Relaxed structures: HfTi3CN

In HfTi3CN, one Hf atom in 4 was replaced by Zr or W. All runs used one cell of 24 atoms, in which the atoms and the lattice relaxed.

Zr substituting for Hf in HfTi3CN (Amm2), 1 in 4, relaxed in PBEsol (VASP):
{"group": "Imm2", "cell": {"a": 6.982, "b": 12.478, "c": 7.302}, "sites": [["C", "4d", 0, 0.126, 0.4857], ["C", "4d", 0, 0.3752, 0.4873], ["Hf", "2b", 0, 0.5, 0.7072], ["Hf", "4d", 0, 0.2501, 0.7066], ["N", "2a", 0, 0, 0.0116], ["N", "2b", 0, 0.5, 0.0085], ["N", "4d", 0, 0.2499, 0.0077], ["Ti", "2a", 0, 0, 0.2956], ["Ti", "2b", 0, 0.5, 0.2951], ["Ti", "4d", 0, 0.2508, 0.2943], ["Ti", "8e", 0.1991, 0.3748, 0], ["Ti", "8e", 0.1991, 0.1251, 0.0027], ["Zr", "2a", 0, 0, 0.7079]]}

W substituting for Hf in HfTi3CN (Amm2), 1 in 4, relaxed in PBEsol (VASP):
{"group": "Imm2", "cell": {"a": 6.988, "b": 12.375, "c": 7.195}, "sites": [["C", "4d", 0, 0.1208, 0.5065], ["C", "4d", 0, 0.3739, 0.5138], ["Hf", "2b", 0, 0.5, 0.2933], ["Hf", "4d", 0, 0.2494, 0.2917], ["N", "2a", 0, 0, 0.0023], ["N", "2b", 0, 0.5, 0.9917], ["N", "4d", 0, 0.2497, 0.9893], ["Ti", "2a", 0, 0, 0.7089], ["Ti", "2b", 0, 0.5, 0.7055], ["Ti", "4d", 0, 0.2452, 0.703], ["Ti", "8e", 0.1999, 0.1243, 0.006], ["Ti", "8e", 0.2, 0.3761, 0.9918], ["W", "2a", 0, 0, 0.2983]]}
